Relaxed structures: Ba2SnTiO6

In Ba2SnTiO6, one O atom in 18 (next to 1 Ti) was replaced by N, F or As. All runs used one cell of 30 atoms, in which the atoms and the lattice relaxed.

N substituting for O (next to 1 Ti) in Ba2SnTiO6 (Amm2), 1 in 18, spin-polarized, relaxed in PBEsol:
30
Lattice="5.8006 0 -0.0311 0 8.0304 0 -2.9466 0 8.6964" pbc="T T T"
Sn 2.89 0 -0.008
O 2.884 2.089 0.023
O 2.884 5.941 0.023
O 1.418 0 1.437
O 4.317 0 1.424
N 4.286 4.015 1.424
O 1.36 4.015 1.491
Ti 0.111 4.015 2.83
Sn -0.046 0 2.883
O -0.097 2.083 2.88
Ba 2.878 2.064 2.901
O -0.097 5.947 2.88
Ba 2.878 5.967 2.901
O 1.39 0 4.326
O 4.3 0 4.318
O 1.358 4.015 4.319
O 4.226 4.015 4.417
Ti 2.968 4.015 5.746
Sn 2.847 0 5.773
Ba -0.022 2.069 5.763
O 2.804 2.067 5.784
Ba -0.022 5.961 5.763
O 2.804 5.964 5.784
O -1.497 0 7.247
O 1.391 0 7.234
O -1.601 4.015 7.232
O 1.291 4.015 7.235
Ti 0.058 4.015 8.625
Ba -2.924 2.061 8.665
Ba -2.924 5.969 8.665

As substituting for O (next to 1 Ti) in Ba2SnTiO6 (Amm2), 1 in 18, spin-polarized, relaxed in PBEsol:
30
Lattice="5.9226 0 0.0106 0 8.0588 0 -2.9452 0 8.9062" pbc="T T T"
O 1.464 0 1.485
O 4.406 0 1.508
O 1.433 4.029 1.593
As 4.342 4.029 1.552
Sn -0.017 0 2.965
Ti 0.361 4.029 3.007
Ba 2.911 1.913 3.079
O 0.088 2.06 3.093
O 0.088 5.999 3.093
Ba 2.911 6.146 3.079
O 4.401 0 4.441
O 1.447 0 4.513
O 1.608 4.029 4.482
O -1.464 4.029 4.735
Ba 0.018 2.008 5.889
Ti 3.067 4.029 5.856
Ba 0.018 6.051 5.889
Sn 2.956 0 5.967
O 2.917 2.066 5.973
O 2.917 5.992 5.973
O 1.172 4.029 7.29
O -1.455 0 7.366
O 1.514 0 7.471
O -1.745 4.029 7.505
Ti -0.104 4.029 8.555
Ba -2.897 1.981 8.815
O -0.134 2.063 8.789
O -0.134 5.996 8.789
Ba -2.897 6.078 8.815
Sn 0.001 0 8.891
